Relaxed structures: Pd2P

One point defect at a time was put into Pd2P: P vacancy (site 2 of 2); Pd vacancy (4-fold site); H interstitial. The perfect cell has 27 atoms. Its lattice was held, and the atoms relaxed.

A neutral P vacancy (site 2 of 2) in Pd2P (P31m), 27-atom cell, relaxed in PBEsol:
{"group": "R3", "cell": {"a": 11.073, "c": 10.676}, "sites": [["P", "3a", 0, 0, 0.1897], ["P", "3a", 0, 0, 0.8], ["P", "9b", 0.0018, 0.3315, 0.0002], ["P", "9b", 0.0027, 0.6766, 0.5033], ["Pd", "9b", 0.0849, 0.5054, 0.1684], ["Pd", "9b", 0.089, 0.518, 0.4958], ["Pd", "9b", 0.0896, 0.5132, 0.8361], ["Pd", "9b", 0.1947, 0.1201, 0], ["Pd", "9b", 0.1993, 0.7408, 0.0017], ["Pd", "9b", 0.2013, 0.741, 0.3311]]}

A neutral Pd vacancy (4-fold site) in Pd2P (P31m), 27-atom cell, relaxed in PBEsol:
26
Lattice="3.1964 5.5363 3.5586 -6.3928 0 3.5586 3.1964 -5.5363 3.5586" pbc="T T T"
Pd -1.604 0 1.605
Pd 0.889 -1.48 1.814
Pd 0.889 1.48 1.814
P -6.237 0 3.534
Pd 2.052 -3.28 3.56
Pd -1.499 -1.901 3.631
Pd -3.785 0 3.58
P -0.044 0 3.591
Pd 2.598 0 3.555
Pd -1.499 1.901 3.631
Pd 2.052 3.28 3.56
Pd -2.32 -4.023 5.298
P 0.037 -3.722 5.286
P 3.203 -1.834 5.35
Pd 0.8 -1.488 5.331
Pd 0.8 1.488 5.331
P 3.203 1.834 5.35
P 0.037 3.722 5.286
Pd -2.32 4.023 5.298
P -3.142 -1.735 5.396
P -3.142 1.735 5.396
Pd 4.749 0 5.474
Pd -1.427 -1.958 7.065
P -0.024 0 7.093
Pd 2.471 0 7.096
Pd -1.427 1.958 7.065

A neutral Pd vacancy (4-fold site) in Pd2P (P31m), 27-atom cell, relaxed in r2SCAN:
26
Lattice="3.2111 5.5618 3.6171 -6.4222 0 3.6171 3.2111 -5.5618 3.6171" pbc="T T T"
Pd -1.607 0 1.636
Pd 0.883 -1.501 1.884
Pd 0.883 1.501 1.884
Pd 2.091 -3.314 3.621
P -6.275 0 3.6
P -0.074 0 3.646
Pd 2.651 0 3.587
Pd 2.091 3.314 3.621
Pd -1.58 -1.856 3.722
Pd -3.847 0 3.665
Pd -1.58 1.856 3.722
Pd -2.312 -4.048 5.377
P 0.045 -3.739 5.403
P 3.227 -1.825 5.392
Pd 0.807 -1.494 5.385
Pd 0.807 1.494 5.385
P 3.227 1.825 5.392
P 0.045 3.739 5.403
Pd -2.312 4.048 5.377
P -3.175 -1.772 5.517
Pd 4.788 0 5.544
P -3.175 1.772 5.517
Pd -1.418 -1.955 7.155
P 0.017 0 7.201
Pd 2.5 0 7.193
Pd -1.418 1.955 7.155

A neutral H interstitial in Pd2P (P31m), 27-atom cell, relaxed in PBEsol:
{"group": "R3", "cell": {"a": 11.073, "c": 10.676}, "sites": [["H", "3a", 0, 0, 0.4069], ["P", "3a", 0, 0, 0.175], ["P", "3a", 0, 0, 0.5434], ["P", "3a", 0, 0, 0.843], ["P", "9b", 0.0005, 0.3345, 0.1702], ["P", "9b", 0.0041, 0.6772, 0.0039], ["Pd", "9b", 0.0791, 0.8427, 0.1815], ["Pd", "9b", 0.0817, 0.5795, 0.17], ["Pd", "9b", 0.0863, 0.8457, 0.8251], ["Pd", "9b", 0.1739, 0.4324, 0.0062], ["Pd", "9b", 0.1894, 0.4546, 0.3285], ["Pd", "9b", 0.1905, 0.0677, 0.0039]]}

A neutral H interstitial in Pd2P (P31m), 27-atom cell, relaxed in r2SCAN:
{"group": "R3", "cell": {"a": 11.124, "c": 10.851}, "sites": [["H", "3a", 0, 0, 0.0647], ["P", "3a", 0, 0, 0.1956], ["P", "3a", 0, 0, 0.4907], ["P", "3a", 0, 0, 0.8248], ["P", "9b", 0.0014, 0.3364, 0.832], ["P", "9b", 0.0056, 0.6829, 0.6616], ["Pd", "9b", 0.0761, 0.8422, 0.8463], ["Pd", "9b", 0.0777, 0.5791, 0.8258], ["Pd", "9b", 0.0896, 0.846, 0.4775], ["Pd", "9b", 0.1641, 0.4208, 0.6674], ["Pd", "9b", 0.1817, 0.0682, 0.6584], ["Pd", "9b", 0.1908, 0.4584, 0.9817]]}
